Relaxed structures: La2Zn3MnGe4

One point defect at a time was put into La2Zn3MnGe4: Mn interstitial; H interstitial. The perfect cell has 30 atoms. Its lattice was held, and the atoms relaxed.

La2Zn3MnGe4 (P-4m2), spin-polarized, relaxed in r2SCAN:
{"group": "P-4m2", "cell": {"a": 4.343, "c": 10.485}, "sites": [["Ge", "1c", 0.5, 0.5, 0.5], ["Ge", "1d", 0, 0, 0.5], ["Ge", "2g", 0, 0.5, 0.1355], ["La", "2g", 0, 0.5, 0.7431], ["Mn", "1a", 0, 0, 0], ["Zn", "1b", 0.5, 0.5, 0], ["Zn", "2g", 0, 0.5, 0.3723]]}

La2Zn3MnGe4 (P-4m2), spin-polarized, relaxed in PBEsol:
{"group": "P-4m2", "cell": {"a": 4.262, "c": 10.419}, "sites": [["Ge", "1c", 0.5, 0.5, 0.5], ["Ge", "1d", 0, 0, 0.5], ["Ge", "2g", 0, 0.5, 0.1316], ["La", "2g", 0, 0.5, 0.7471], ["Mn", "1a", 0, 0, 0], ["Zn", "1b", 0.5, 0.5, 0], ["Zn", "2g", 0, 0.5, 0.3677]]}

A neutral Mn interstitial in La2Zn3MnGe4 (P-4m2), 30-atom cell, spin-polarized, relaxed in r2SCAN:
31
Lattice="4.3429 4.3429 0 -4.3429 8.6858 0 0 0 10.4852" pbc="T T T"
Ge -2.171 4.413 1.373
Ge 2.159 4.45 1.383
Ge -2.159 8.719 1.383
Mn 0 0.07 2.675
La 0.016 2.427 2.689
La 0 6.584 2.675
La -0.016 10.742 2.689
Zn -2.171 4.413 3.912
Zn 2.156 4.453 3.94
Zn -2.156 8.716 3.94
Ge 0 0.07 5.241
Ge 2.171 2.242 5.287
Ge 0.002 4.452 5.279
Ge -2.15 6.547 5.295
Ge 2.15 6.622 5.295
Ge -0.002 8.716 5.279
Zn 0.003 2.25 6.582
Zn 0 6.584 6.626
Zn -0.003 10.919 6.582
La -2.171 4.413 7.8
La 2.186 4.423 7.782
La -2.186 8.746 7.782
Ge -0.004 2.256 9.044
Ge 0.004 10.913 9.044
Ge 0 6.584 9.058
Zn 2.171 2.242 10.442
Zn -2.169 6.573 10.447
Zn 2.169 6.595 10.447
Mn 0 0.07 10.482
Mn 0.023 4.426 10.466
Mn -0.023 8.742 10.466

A neutral Mn interstitial in La2Zn3MnGe4 (P-4m2), 30-atom cell, spin-polarized, relaxed in PBEsol:
31
Lattice="4.2624 4.2624 0 -4.2624 8.5249 0 0 0 10.4189" pbc="T T T"
Ge -2.131 4.331 1.326
Ge 2.155 4.372 1.338
Ge -2.155 8.553 1.338
Mn 0 0.069 2.632
La 0.005 2.392 2.639
La 0 6.462 2.623
La -0.005 10.533 2.639
Zn -2.131 4.331 3.841
Zn 2.106 4.377 3.882
Zn -2.106 8.548 3.882
Ge 0 0.069 5.173
Ge 2.131 2.2 5.243
Ge -0.002 4.365 5.243
Ge 0.002 8.56 5.243
Ge -2.11 6.424 5.263
Ge 2.11 6.501 5.263
Zn 0.005 2.202 6.577
Zn 0 6.462 6.626
Zn -0.005 10.723 6.577
La -2.131 4.331 7.804
La 2.153 4.346 7.756
La -2.153 8.579 7.756
Ge 0.005 2.207 9.034
Ge 0 6.462 9.047
Ge -0.005 10.718 9.034
Mn 0 0.069 10.413
Zn 2.131 2.2 10.392
Mn 0.04 4.34 10.412
Zn -2.133 6.44 10.384
Zn 2.133 6.485 10.384
Mn -0.04 8.585 10.412

A neutral H interstitial in La2Zn3MnGe4 (P-4m2), 30-atom cell, spin-polarized, relaxed in r2SCAN:
31
Lattice="4.3429 4.3429 0 -4.3429 8.6858 0 0 0 10.4852" pbc="T T T"
Mn 0 4.343 0.01
Ge 2.353 4.327 1.299
Ge 1.99 8.702 1.299
Ge -2.171 8.686 1.449
H 0 4.343 1.684
La 0.02 2.194 2.633
La -0.02 6.492 2.633
La 0 10.857 2.641
Zn 2.189 4.362 3.802
Zn 2.154 8.667 3.802
Zn -2.171 8.686 3.921
Ge 2.177 2.214 5.19
Ge 0 4.343 5.159
Ge 4.314 4.353 5.204
Ge -2.177 6.471 5.19
Ge 2.171 6.514 5.185
Ge 0.029 8.676 5.204
Zn 0.005 2.2 6.53
Zn -0.005 6.486 6.53
Zn 0 10.857 6.531
La -2.171 8.686 7.69
La 2.189 4.36 7.759
La 2.154 8.669 7.759
Ge -0.001 2.2 9.019
Ge 0.001 6.486 9.019
Ge 0 10.857 9.012
Zn -2.162 6.557 10.43
Mn -4.199 8.694 10.39
Mn -0.144 8.677 10.39
Zn -2.181 10.814 10.43
Zn 2.171 6.514 10.454

A neutral H interstitial in La2Zn3MnGe4 (P-4m2), 30-atom cell, spin-polarized, relaxed in PBEsol:
31
Lattice="4.2624 4.2624 0 -4.2624 8.5249 0 0 0 10.4189" pbc="T T T"
Mn 0 4.262 0.019
Ge 2.268 4.248 1.259
Ge 1.994 8.539 1.259
Ge -2.131 8.525 1.376
H 0 4.262 1.636
La 0.008 2.13 2.584
La -0.008 6.395 2.584
La 0 10.656 2.59
Zn 2.136 4.273 3.739
Zn 2.126 8.515 3.739
Zn -2.131 8.525 3.83
Ge 0 4.262 5.134
Ge 2.133 2.159 5.157
Ge 4.239 4.271 5.169
Ge -2.133 6.365 5.157
Ge 2.131 6.394 5.155
Ge 0.023 8.516 5.169
Zn 0.003 2.152 6.54
Zn -0.003 6.373 6.54
Zn 0 10.656 6.532
La 2.138 4.273 7.75
La -2.131 8.525 7.699
La 2.125 8.514 7.75
Ge 0 2.159 9.005
Ge 0 6.366 9.005
Ge 0 10.656 8.989
Mn -4.16 8.53 10.326
Mn -0.103 8.519 10.326
Zn -2.123 6.431 10.366
Zn 2.131 6.394 10.372
Zn -2.139 10.619 10.366
